Relaxed structures: Sc8AsP3Se4

In Sc8AsP3Se4, every Se atom was replaced by S or Te. Each began in the structure of Sc8AsP3Se4, and the atoms and the lattice relaxed within its symmetry.

Sc8AsP3Se4 (R-3m), relaxed in r2SCAN+SOC:
{"group": "R-3m", "cell": {"a": 7.616, "c": 18.946}, "sites": [["As", "3a", 0, 0, 0], ["P", "9e", 0, 0.5, 0], ["Sc", "6c", 0, 0, 0.2582], ["Sc", "18h", 0.0058, 0.5029, 0.2571], ["Se", "3b", 0, 0, 0.5], ["Se", "9d", 0, 0.5, 0.5]]}

Sc8AsP3Se4 (R-3m), relaxed in HISS:
{"group": "R-3m", "cell": {"a": 7.583, "c": 18.882}, "sites": [["As", "3a", 0, 0, 0], ["P", "9e", 0, 0.5, 0], ["Sc", "6c", 0, 0, 0.2587], ["Sc", "18h", 0.0061, 0.5031, 0.2575], ["Se", "3b", 0, 0, 0.5], ["Se", "9d", 0, 0.5, 0.5]]}

Sc8AsP3S4 (R-3m), relaxed in PBEsol:
{"group": "R-3m", "cell": {"a": 7.387, "c": 18.111}, "sites": [["As", "3b", 0, 0, 0.5], ["P", "9d", 0, 0.5, 0.5], ["S", "3a", 0, 0, 0], ["S", "9e", 0, 0.5, 0], ["Sc", "6c", 0, 0, 0.2476], ["Sc", "18h", 0.0056, 0.5028, 0.7512]]}

Sc8AsP3S4 (R-3m), relaxed in r2SCAN+SOC:
{"group": "R-3m", "cell": {"a": 7.475, "c": 18.358}, "sites": [["As", "3b", 0, 0, 0.5], ["P", "9d", 0, 0.5, 0.5], ["S", "3a", 0, 0, 0], ["S", "9e", 0, 0.5, 0], ["Sc", "6c", 0, 0, 0.2467], ["Sc", "18h", 0.0055, 0.5027, 0.7521]]}

Sc8AsP3S4 (R-3m), relaxed in HSE06:
{"group": "R-3m", "cell": {"a": 7.45, "c": 18.299}, "sites": [["As", "3b", 0, 0, 0.5], ["P", "9d", 0, 0.5, 0.5], ["S", "3a", 0, 0, 0], ["S", "9e", 0, 0.5, 0], ["Sc", "6c", 0, 0, 0.2464], ["Sc", "18h", 0.0058, 0.5029, 0.7523]]}

Sc8AsP3S4 (R-3m), relaxed in HISS:
{"group": "R-3m", "cell": {"a": 7.442, "c": 18.286}, "sites": [["As", "3a", 0, 0, 0], ["P", "9e", 0, 0.5, 0], ["S", "3b", 0, 0, 0.5], ["S", "9d", 0, 0.5, 0.5], ["Sc", "6c", 0, 0, 0.2539], ["Sc", "18h", 0.0058, 0.5029, 0.2526]]}

Sc8AsP3Te4 (R-3m), relaxed in PBEsol:
{"group": "R-3m", "cell": {"a": 7.741, "c": 19.725}, "sites": [["As", "3b", 0, 0, 0.5], ["P", "9d", 0, 0.5, 0.5], ["Sc", "6c", 0, 0, 0.2355], ["Sc", "18h", 0.0065, 0.5032, 0.7636], ["Te", "3a", 0, 0, 0], ["Te", "9e", 0, 0.5, 0]]}

Sc8AsP3Te4 (R-3m), relaxed in r2SCAN+SOC:
{"group": "R-3m", "cell": {"a": 7.846, "c": 19.951}, "sites": [["As", "3b", 0, 0, 0.5], ["P", "9d", 0, 0.5, 0.5], ["Sc", "6c", 0, 0, 0.2353], ["Sc", "18h", 0.0063, 0.5032, 0.7638], ["Te", "3a", 0, 0, 0], ["Te", "9e", 0, 0.5, 0]]}

Sc8AsP3Te4 (R-3m), relaxed in HSE06:
{"group": "R-3m", "cell": {"a": 7.813, "c": 19.887}, "sites": [["As", "3b", 0, 0, 0.5], ["P", "9d", 0, 0.5, 0.5], ["Sc", "6c", 0, 0, 0.2352], ["Sc", "18h", 0.0066, 0.5033, 0.7638], ["Te", "3a", 0, 0, 0], ["Te", "9e", 0, 0.5, 0]]}

Sc8AsP3Te4 (R-3m), relaxed in HISS:
{"group": "R-3m", "cell": {"a": 7.811, "c": 19.861}, "sites": [["As", "3b", 0, 0, 0.5], ["P", "9d", 0, 0.5, 0.5], ["Sc", "6c", 0, 0, 0.2351], ["Sc", "18h", 0.0066, 0.5033, 0.764], ["Te", "3a", 0, 0, 0], ["Te", "9e", 0, 0.5, 0]]}

Sc8AsP3Te4 (R-3m), held on the lattice of Sc8AsP3Se4, relaxed in r2SCAN:
{"group": "R-3m", "cell": {"a": 7.617, "c": 18.951}, "sites": [["As", "3b", 0, 0, 0.5], ["P", "9d", 0, 0.5, 0.5], ["Sc", "6c", 0, 0, 0.2364], ["Sc", "18h", 0.0059, 0.5029, 0.7627], ["Te", "3a", 0, 0, 0], ["Te", "9e", 0, 0.5, 0]]}

Sc8AsP3Te4 (R-3m), held on the lattice of Sc8AsP3Se4, relaxed in PBEsol:
{"group": "R-3m", "cell": {"a": 7.526, "c": 18.717}, "sites": [["As", "3b", 0, 0, 0.5], ["P", "9d", 0, 0.5, 0.5], ["Sc", "6c", 0, 0, 0.2366], ["Sc", "18h", 0.006, 0.503, 0.7625], ["Te", "3a", 0, 0, 0], ["Te", "9e", 0, 0.5, 0]]}

Sc8AsP3Te4 (R-3m), held on the lattice of Sc8AsP3Se4, relaxed in r2SCAN+SOC:
{"group": "R-3m", "cell": {"a": 7.616, "c": 18.946}, "sites": [["As", "3a", 0, 0, 0], ["P", "9e", 0, 0.5, 0], ["Sc", "6c", 0, 0, 0.2636], ["Sc", "18h", 0.0059, 0.5029, 0.2627], ["Te", "3b", 0, 0, 0.5], ["Te", "9d", 0, 0.5, 0.5]]}

Sc8AsP3Te4 (R-3m), held on the lattice of Sc8AsP3Se4, relaxed in HSE06:
{"group": "R-3m", "cell": {"a": 7.59, "c": 18.904}, "sites": [["As", "3b", 0, 0, 0.5], ["P", "9d", 0, 0.5, 0.5], ["Sc", "6c", 0, 0, 0.2363], ["Sc", "18h", 0.0061, 0.503, 0.7627], ["Te", "3a", 0, 0, 0], ["Te", "9e", 0, 0.5, 0]]}

Sc8AsP3Te4 (R-3m), held on the lattice of Sc8AsP3Se4, relaxed in HISS:
{"group": "R-3m", "cell": {"a": 7.583, "c": 18.88}, "sites": [["As", "3b", 0, 0, 0.5], ["P", "9d", 0, 0.5, 0.5], ["Sc", "6c", 0, 0, 0.2363], ["Sc", "18h", 0.006, 0.503, 0.7628], ["Te", "3a", 0, 0, 0], ["Te", "9e", 0, 0.5, 0]]}
